Relaxed structures: Ir3Al

Biaxial strain was applied to Ir3Al in the (001) plane. Positive strain is tensile. The atoms and the rest of the lattice relaxed, so that the only stress is the imposed one.

Ir3Al (I4/mcm), relaxed in SG4 (VASP):
{"group": "I4/mcm", "cell": {"a": 5.225, "c": 8.143}, "sites": [["Al", "4b", 0, 0.5, 0.25], ["Ir", "4a", 0, 0, 0.25], ["Ir", "8h", 0.1961, 0.3039, 0.5]]}

Ir3Al (I4/mcm), -1% biaxial strain in the (001) plane, relaxed in r2SCAN (VASP):
{"group": "I4/mcm", "cell": {"a": 5.193, "c": 8.265}, "sites": [["Al", "4b", 0, 0.5, 0.25], ["Ir", "4a", 0, 0, 0.25], ["Ir", "8h", 0.1942, 0.3058, 0.5]]}

Ir3Al (I4/mcm), -1% biaxial strain in the (001) plane, relaxed in PBEsol (VASP):
{"group": "I4/mcm", "cell": {"a": 5.177, "c": 8.229}, "sites": [["Al", "4b", 0, 0.5, 0.25], ["Ir", "4a", 0, 0, 0.25], ["Ir", "8h", 0.195, 0.305, 0.5]]}

Ir3Al (I4/mcm), -1% biaxial strain in the (001) plane, relaxed in SG4 (VASP):
{"group": "I4/mcm", "cell": {"a": 5.173, "c": 8.222}, "sites": [["Al", "4b", 0, 0.5, 0.25], ["Ir", "4a", 0, 0, 0.25], ["Ir", "8h", 0.1951, 0.3049, 0.5]]}

Ir3Al (I4/mcm), +1% biaxial strain in the (001) plane, relaxed in r2SCAN (VASP):
{"group": "I4/mcm", "cell": {"a": 5.298, "c": 8.107}, "sites": [["Al", "4b", 0, 0.5, 0.25], ["Ir", "4a", 0, 0, 0.25], ["Ir", "8h", 0.1959, 0.3041, 0.5]]}

Ir3Al (I4/mcm), +1% biaxial strain in the (001) plane, relaxed in PBEsol (VASP):
{"group": "I4/mcm", "cell": {"a": 5.282, "c": 8.06}, "sites": [["Al", "4b", 0, 0.5, 0.25], ["Ir", "4a", 0, 0, 0.25], ["Ir", "8h", 0.1973, 0.3027, 0.5]]}

Ir3Al (I4/mcm), +1% biaxial strain in the (001) plane, relaxed in SG4 (VASP):
{"group": "I4/mcm", "cell": {"a": 5.277, "c": 8.055}, "sites": [["Al", "4b", 0, 0.5, 0.25], ["Ir", "4a", 0, 0, 0.25], ["Ir", "8h", 0.1974, 0.3026, 0.5]]}

Ir3Al (I4/mcm), +2% biaxial strain in the (001) plane, relaxed in r2SCAN (VASP):
{"group": "I4/mcm", "cell": {"a": 5.351, "c": 8.019}, "sites": [["Al", "4b", 0, 0.5, 0.25], ["Ir", "4a", 0, 0, 0.25], ["Ir", "8h", 0.1971, 0.3029, 0.5]]}

Ir3Al (I4/mcm), +2% biaxial strain in the (001) plane, relaxed in PBEsol (VASP):
{"group": "I4/mcm", "cell": {"a": 5.334, "c": 7.967}, "sites": [["Al", "4b", 0, 0.5, 0.25], ["Ir", "4a", 0, 0, 0.25], ["Ir", "8h", 0.1989, 0.3011, 0.5]]}

Ir3Al (I4/mcm), +2% biaxial strain in the (001) plane, relaxed in SG4 (VASP):
{"group": "I4/mcm", "cell": {"a": 5.329, "c": 7.963}, "sites": [["Al", "4b", 0, 0.5, 0.25], ["Ir", "4a", 0, 0, 0.25], ["Ir", "8h", 0.1991, 0.3009, 0.5]]}

Ir3Al (I4/mcm), +2% biaxial strain in the (001) plane, other dimensions held, relaxed in r2SCAN (VASP):
{"group": "I4/mcm", "cell": {"a": 5.351, "c": 8.19}, "sites": [["Al", "4b", 0, 0.5, 0.25], ["Ir", "4a", 0, 0, 0.25], ["Ir", "8h", 0.1954, 0.3046, 0.5]]}

Ir3Al (I4/mcm), +2% biaxial strain in the (001) plane, other dimensions held, relaxed in PBEsol (VASP):
{"group": "I4/mcm", "cell": {"a": 5.334, "c": 8.148}, "sites": [["Al", "4b", 0, 0.5, 0.25], ["Ir", "4a", 0, 0, 0.25], ["Ir", "8h", 0.1969, 0.3031, 0.5]]}

Ir3Al (I4/mcm), +2% biaxial strain in the (001) plane, other dimensions held, relaxed in SG4 (VASP):
{"group": "I4/mcm", "cell": {"a": 5.329, "c": 8.143}, "sites": [["Al", "4b", 0, 0.5, 0.25], ["Ir", "4a", 0, 0, 0.25], ["Ir", "8h", 0.1971, 0.3029, 0.5]]}
